Relaxed structures: HfZrO4

In HfZrO4, every O atom was replaced by S or Se. Each began in the structure of HfZrO4, and the atoms and the lattice relaxed within its symmetry.

HfZrS4 (P-4m2), unstable to distortion according to a learned potential, relaxed in LDA:
{"group": "P-4m2", "cell": {"a": 4.32, "c": 6.253}, "sites": [["Hf", "1a", 0, 0, 0], ["S", "2g", 0, 0.5, 0.2027], ["S", "2g", 0, 0.5, 0.7061], ["Zr", "1c", 0.5, 0.5, 0.5]]}

HfZrSe4 (P-4m2), unstable to distortion according to a learned potential, relaxed in LDA:
{"group": "P-4m2", "cell": {"a": 4.539, "c": 6.57}, "sites": [["Hf", "1a", 0, 0, 0], ["Se", "2g", 0, 0.5, 0.2041], ["Se", "2g", 0, 0.5, 0.7071], ["Zr", "1c", 0.5, 0.5, 0.5]]}
